Relaxed structures: TiTaRuCo

Films of TiTaRuCo with (110) faces were cut to different thicknesses. Each has the bulk's composition, and bare surfaces. The in-plane lattice was held at the bulk's, and all atoms relaxed.

The (110) surface of TiTaRuCo (P4mm), 4.4 Å film, spin-polarized, relaxed in PBE (VASP):
8
Lattice="6.1777 0 0 0 4.3561 0 0 0 15.1781" pbc="T T F"
Ta 3.101 2.178 6.501
Ti 6.165 2.178 6.522
Ru 1.552 0 6.626
Co 4.626 0 6.79
Co 4.626 2.178 8.388
Ru 1.552 2.178 8.552
Ta 3.101 0 8.677
Ti 6.165 0 8.656

The (110) surface of TiTaRuCo (P4mm), 6.5 Å film, spin-polarized, relaxed in PBE (VASP):
12
Lattice="6.1777 0 0 0 4.3561 0 0 0 17.3561" pbc="T T F"
Ta 3.086 2.178 6.476
Ti 6.163 2.178 6.463
Ru 1.539 0 6.615
Co 4.642 0 6.747
Ta 3.133 0 8.678
Ti 6.147 0 8.678
Ru 1.543 2.178 8.678
Co 4.65 2.178 8.678
Co 4.642 0 10.609
Ru 1.539 0 10.741
Ta 3.086 2.178 10.88
Ti 6.163 2.178 10.894

The (110) surface of TiTaRuCo (P4mm), 8.7 Å film, spin-polarized, relaxed in PBE (VASP):
16
Lattice="6.1777 0 0 0 4.3561 0 0 0 19.5342" pbc="T T F"
Ti 6.173 2.178 6.444
Ta 3.083 2.178 6.474
Ru 1.538 0 6.608
Co 4.645 0 6.756
Ti 6.141 0 8.649
Ta 3.128 0 8.656
Ru 1.522 2.178 8.66
Co 4.659 2.178 8.654
Ru 1.522 0 10.874
Co 4.659 0 10.88
Ta 3.128 2.178 10.878
Ti 6.141 2.178 10.885
Co 4.645 2.178 12.778
Ru 1.538 2.178 12.926
Ta 3.083 0 13.06
Ti 6.173 0 13.09
